Relaxed structures: Fe2IrRh6

Films of Fe2IrRh6 with (001) faces were cut to different thicknesses. Each has the bulk's composition, and bare surfaces. Indices refer to the conventional cell of the ordered crystal (C2/m). The in-plane lattice was held at the bulk's, and all atoms relaxed.

The (001) surface of Fe2IrRh6 (C2/m), 6.4 Å film, spin-polarized, relaxed in r2SCAN:
9
Lattice="2.6965 0 0 -1.3483 6.9446 0 0 0 17.3575" pbc="T T F"
Rh 1.348 2.353 6.522
Rh 0 4.692 6.479
Fe 0 0.02 6.567
Rh 1.348 0.771 8.656
Ir 0 3.096 8.679
Rh 1.348 5.421 8.702
Rh 1.348 3.839 10.836
Fe 0 6.172 10.791
Rh 0 1.5 10.879

The (001) surface of Fe2IrRh6 (C2/m), 6.4 Å film, spin-polarized, relaxed in PBEsol:
9
Lattice="2.6731 0 0 -1.3365 6.8789 0 0 0 17.3575" pbc="T T F"
Rh 1.337 2.285 6.545
Rh 0 4.602 6.514
Fe 0 0.002 6.619
Rh 1.337 0.75 8.697
Ir 0 3.067 8.679
Rh 1.337 5.384 8.661
Fe 0 6.131 10.738
Rh 0 1.532 10.844
Rh 1.337 3.848 10.812

The (001) surface of Fe2IrRh6 (C2/m), 12.9 Å film, spin-polarized, relaxed in r2SCAN:
18
Lattice="2.6965 0 0 -1.3483 6.9446 0 0 0 23.7996" pbc="T T F"
Rh 1.348 2.353 6.481
Rh 0 4.674 6.45
Fe 1.348 6.943 6.53
Rh 1.348 0.773 8.594
Rh 1.348 5.43 8.64
Ir 0 3.085 8.671
Rh 0 1.495 10.822
Rh 1.348 3.879 10.824
Fe 0 6.181 10.844
Rh 1.348 0.849 12.977
Fe 0 3.107 12.955
Rh 1.348 5.41 12.975
Ir 0 6.203 15.129
Rh 0 1.571 15.205
Rh 1.348 3.858 15.16
Fe 1.348 2.345 17.269
Rh 0 4.614 17.349
Rh 1.348 6.935 17.318

The (001) surface of Fe2IrRh6 (C2/m), 19.3 Å film, spin-polarized, relaxed in r2SCAN:
27
Lattice="2.6965 0 0 -1.3483 6.9446 0 0 0 30.2416" pbc="T T F"
Rh 1.348 2.354 6.445
Rh 0 4.675 6.411
Fe 1.348 6.942 6.489
Rh 1.348 0.77 8.557
Ir 0 3.085 8.635
Rh 1.348 5.429 8.6
Rh 0 1.487 10.783
Rh 1.348 3.872 10.787
Fe 0 6.174 10.813
Rh 1.348 0.851 12.942
Fe 0 3.1 12.92
Rh 1.348 5.419 12.929
Rh 0 1.576 15.147
Rh 1.348 3.864 15.095
Ir 0 6.192 15.121
Rh 0 0.021 17.313
Fe 1.348 2.339 17.322
Rh 0 4.589 17.3
Fe 0 6.21 19.429
Rh 0 1.568 19.455
Rh 1.348 3.953 19.459
Rh 0 0.011 21.642
Ir 1.348 2.355 21.607
Rh 0 4.669 21.685
Rh 1.348 0.764 23.83
Rh 0 3.086 23.797
Fe 1.348 5.442 23.753

The (001) surface of Fe2IrRh6 (C2/m), 19.3 Å film, spin-polarized, relaxed in PBEsol:
27
Lattice="2.6731 0 0 -1.3365 6.8789 0 0 0 30.2416" pbc="T T F"
Rh 1.337 2.3 6.53
Rh 0 4.623 6.524
Fe 1.337 6.875 6.597
Rh 1.337 0.741 8.665
Ir 0 3.045 8.691
Rh 1.337 5.369 8.686
Rh 0 1.487 10.842
Rh 1.337 3.834 10.849
Fe 0 6.122 10.842
Rh 1.337 5.365 12.94
Rh 1.337 0.836 12.966
Fe 0 3.07 12.958
Rh 1.337 3.822 15.09
Ir 0 6.133 15.121
Rh 0 1.567 15.152
Rh 0 0.023 17.302
Fe 1.337 2.318 17.284
Rh 0 4.552 17.275
Rh 0 1.554 19.393
Rh 1.337 3.901 19.399
Fe 0 6.145 19.399
Rh 0 0.019 21.555
Ir 1.337 2.343 21.55
Rh 0 4.647 21.577
Fe 1.337 5.392 23.644
Rh 1.337 0.765 23.718
Rh 0 3.088 23.712
